Monoclinic ZrSc5N6 from first principles

This crystal was derived from TiN (Fm-3m) by replacing 16.7% of the Ti by Zr in an ordered pattern, then replacing Ti by Sc.

How was it computed?
Structure relaxed by PBE in the program VASP. Relaxed separately: the machine-learned potential PET-OMat-S.

Computing times, on virtual CPUs of a shared server
Method | k-points | One run
PBE (VASP) | 7×7×7 | 5.4 min on 2 CPUs
SCAN (VASP) | 7×7×7 | 3.2 min on 12 CPUs
PET-OMat-S | n/a | under 1 s on 1 CPU
One run is the wall time to compute the 12-atom cell from scratch, at fixed geometry with those k-points, plus any analysis of its bands, orbitals and charges, which differs between methods.

The density of states is a broadened average over interpolated bands, and can be 20% or more from the value at the Fermi level itself.

What does the calculation predict?
Method | Formation energy (eV/atom) | Volume per atom (Å³) | Bulk modulus (GPa) | Density of states within 0.4 eV of E_F (states/eV per atom)
PBE | −1.932 | 11.61 | n/a | 0.13
PET-OMat-S | −1.984 | 11.61 | 204 | n/a

It has no band gap in PBE, and the states at the Fermi level are mainly Sc d.

What is known of its stability?
At 0 K, PET-OMat-S finds no imaginary vibration at the zone centre.

Where are the atoms?
The crystal is monoclinic (C2/m). Its primitive cell in POSCAR format:
ZrSc5N6
1.0
2.773 4.8031 -0.0014
-1.8494 0 -5.229
-5.5459 0 0.0029
N Zr Sc
6 1 5
Direct
0 0.2484 0.2483
0 0.7516 0.7517
0.3311 0.249 0.917
0.3311 0.751 0.4141
0.6689 0.249 0.5859
0.6689 0.751 0.083
0 0 0
0 0.5 0.5
0.3328 0 0.6664
0.3355 0.5 0.1677
0.6672 0 0.3336
0.6645 0.5 0.8323